Relaxed structures: SrSnO3

The amount of Ce in SrSnO3 was varied, by putting it in place of one Sr atom in cells of 40 and 20 atoms. In each cell the atoms and the lattice relaxed.

SrSnO3 (Imma), relaxed in mBEEF (VASP):
{"group": "Imma", "cell": {"a": 5.74, "b": 8.087, "c": 5.78}, "sites": [["O", "4e", 0, 0.25, 0.0724], ["O", "8g", 0.25, 0.0396, 0.75], ["Sn", "4a", 0, 0, 0], ["Sr", "4e", 0, 0.25, 0.5073]]}

Ce substituting for Sr in SrSnO3 (Imma), 25% Ce, spin-polarized, relaxed in PBEsol (our DFT code) (doubtful):
20
Lattice="5.7684 0 0 0 0 -5.8054 0 8.1353 0" pbc="T T T"
Sr 2.884 6.101 -5.722
O 0 2.034 -5.305
O 1.443 4.442 -4.354
O 4.325 4.442 -4.354
O 1.443 7.761 -4.354
O 4.325 7.761 -4.354
O 2.884 2.034 -3.515
Sr 0 6.101 -3.023
Sn 2.884 4.077 -2.906
Sn 2.884 8.125 -2.906
Sr 0 2.034 -2.847
O 2.884 6.101 -2.389
O 1.497 0.488 -1.402
O 4.272 0.488 -1.402
O 1.497 3.58 -1.402
O 4.272 3.58 -1.402
O 0 6.101 -0.54
Ce 2.884 2.034 -0.069
Sn 0 4.071 -0.002
Sn 0 8.132 -0.002

Ce substituting for Sr in SrSnO3 (Imma), 25% Ce, spin-polarized, relaxed in mBEEF (VASP):
20
Lattice="5.8019 0 0 0 0 -5.8173 0 8.1739 0" pbc="T T T"
Sr 2.901 6.13 -5.748
O 0 2.043 -5.361
O 1.45 4.424 -4.36
O 4.352 4.424 -4.36
O 1.45 7.837 -4.36
O 4.352 7.837 -4.36
O 2.901 2.043 -3.469
Sr 0 6.13 -3.01
Sr 0 2.043 -2.869
Sn 2.901 4.092 -2.91
Sn 2.901 8.169 -2.91
O 2.901 6.13 -2.442
O 1.496 0.437 -1.412
O 4.306 0.437 -1.412
O 1.496 3.65 -1.412
O 4.306 3.65 -1.412
O 0 6.13 -0.49
Ce 2.901 2.043 -0.059
Sn 0 4.088 0
Sn 0 8.173 0

Ce substituting for Sr in SrSnO3 (Imma), 25% Ce, spin-polarized, relaxed in r2SCAN (VASP):
20
Lattice="5.7793 0 0 0 0 -5.822 0 8.1438 0" pbc="T T T"
Sr 2.89 6.108 -5.754
O 0 2.036 -5.359
O 1.448 4.411 -4.366
O 4.332 4.411 -4.366
O 1.448 7.804 -4.366
O 4.332 7.804 -4.366
O 2.89 2.036 -3.472
Sr 0 6.108 -3.01
Sr 0 2.036 -2.867
Sn 2.89 4.084 -2.911
Sn 2.89 8.132 -2.911
O 2.89 6.108 -2.433
O 1.489 0.437 -1.419
O 4.291 0.437 -1.419
O 1.489 3.634 -1.419
O 4.291 3.634 -1.419
O 0 6.108 -0.499
Ce 2.89 2.036 -0.034
Sn 0 4.075 -0.003
Sn 0 8.14 -0.003

Ce substituting for Sr in SrSnO3 (Imma), 25% Ce, spin-polarized, relaxed in HSE06 (our DFT code):
20
Lattice="5.7806 0 0 0 0 -5.7953 0 8.1445 0" pbc="T T T"
Sr 2.89 6.108 -5.717
O 0 2.036 -5.322
O 1.448 4.419 -4.342
O 4.333 4.419 -4.342
O 1.448 7.797 -4.342
O 4.333 7.797 -4.342
O 2.89 2.036 -3.489
Sr 0 6.108 -3.012
Sr 0 2.036 -2.853
Sn 2.89 4.081 -2.9
Sn 2.89 8.136 -2.9
O 2.89 6.108 -2.409
O 1.502 0.467 -1.4
O 4.279 0.467 -1.4
O 1.502 3.606 -1.4
O 4.279 3.606 -1.4
O 0 6.108 -0.513
Ce 2.89 2.036 -0.068
Sn 0 4.076 -0.002
Sn 0 8.141 -0.002
